Relaxed structures: Ge3Si7

One point defect at a time was put into Ge3Si7: Si vacancy (site 2 of 7); Ge vacancy (site 3 of 3). The perfect cell has 30 atoms. Its lattice was held, and the atoms relaxed.

Ge3Si7 (P1), relaxed in PBEsol (GPAW):
30
Lattice="-5.851 -3.3781 -0.0041 -5.8472 3.3714 -0.002 1.9408 -1.1286 -15.8974" pbc="T T T"
Si -3.909 -2.257 -15.087
Si -5.856 1.117 -15.087
Si -1.957 1.119 -15.085
Si -7.806 -0.009 -14.324
Si -3.907 -0.006 -14.322
Si -0.008 -0.004 -14.32
Si -7.805 -0.008 -11.967
Si -3.906 -0.006 -11.965
Si -0.006 -0.004 -11.963
Si -5.855 -1.132 -11.207
Si -1.956 -1.13 -11.205
Si -3.904 2.244 -11.205
Ge -5.854 -1.131 -8.804
Ge -1.955 -1.129 -8.802
Ge -3.902 2.245 -8.802
Ge -3.904 -2.255 -7.926
Ge -5.852 1.119 -7.926
Ge -1.953 1.121 -7.924
Si -3.904 -2.254 -5.522
Si -5.852 1.12 -5.522
Si -1.952 1.122 -5.52
Si -7.802 -0.006 -4.768
Si -3.902 -0.003 -4.766
Si -0.003 -0.001 -4.764
Ge -7.8 -0.005 -2.357
Ge -3.901 -0.003 -2.355
Ge -0.001 -0.001 -2.353
Si -5.851 -1.128 -1.539
Si -1.951 -1.126 -1.536
Si -3.899 2.247 -1.536

A neutral Si vacancy (site 2 of 7) in Ge3Si7 (P1), 30-atom cell, relaxed in PBEsol (GPAW):
29
Lattice="-5.851 -3.3781 -0.0041 -5.8472 3.3714 -0.002 1.9408 -1.1286 -15.8974" pbc="T T T"
Si -7.799 -2.257 -15.169
Si -3.906 -2.265 -15.167
Si -5.854 1.115 -15.135
Si -5.854 -3.375 -14.37
Si -7.811 -0.017 -14.37
Si -3.888 -0.017 -14.377
Si -5.843 -3.383 -11.973
Si -7.8 -0.024 -11.973
Si -3.872 -0.028 -11.979
Si -1.904 -1.163 -11.164
Si -5.836 -1.112 -11.203
Si -3.914 2.213 -11.198
Ge -5.81 -0.687 -8.75
Ge -1.568 -1.358 -8.683
Ge -4.262 1.979 -8.742
Ge -3.91 -2.294 -8.141
Ge -7.77 -2.238 -8.143
Ge -5.898 1.153 -5.769
Si -7.829 -2.231 -5.71
Si -3.937 -2.238 -5.708
Si -3.904 0.002 -4.958
Si -5.886 -3.322 -4.934
Si -7.864 0 -4.938
Ge -7.792 0.016 -2.486
Ge -3.922 0.011 -2.498
Ge -0.014 -0.015 -2.479
Si -9.749 -1.123 -1.658
Si -5.856 -1.13 -1.656
Si -1.966 -1.117 -1.631

A neutral Ge vacancy (site 3 of 3) in Ge3Si7 (P1), 30-atom cell, relaxed in PBEsol (GPAW):
29
Lattice="-5.851 -3.3781 -0.0041 -5.8472 3.3714 -0.002 1.9408 -1.1286 -15.8974" pbc="T T T"
Si -7.799 -2.257 -15.089
Si -3.907 -2.265 -15.087
Si -5.856 1.116 -15.055
Si -5.854 -3.375 -14.287
Si -7.812 -0.017 -14.287
Si -3.889 -0.017 -14.296
Si -5.844 -3.382 -11.888
Si -7.801 -0.023 -11.887
Si -3.872 -0.027 -11.896
Si -1.904 -1.162 -11.076
Si -5.836 -1.109 -11.116
Si -3.916 2.213 -11.112
Ge -5.81 -0.687 -8.66
Ge -4.264 1.98 -8.653
Ge -1.561 -1.359 -8.591
Ge -3.908 -2.294 -8.052
Ge -7.77 -2.239 -8.054
Si -5.896 1.15 -5.663
Si -7.828 -2.232 -5.622
Si -3.935 -2.24 -5.62
Si -7.828 0.019 -4.869
Si -3.937 0.02 -4.888
Si -0.035 0.015 -4.861
Ge -7.792 0.016 -2.409
Ge -3.924 0.012 -2.421
Ge -0.015 -0.016 -2.403
Si -9.75 -1.122 -1.58
Si -5.857 -1.13 -1.578
Si -1.967 -1.116 -1.554
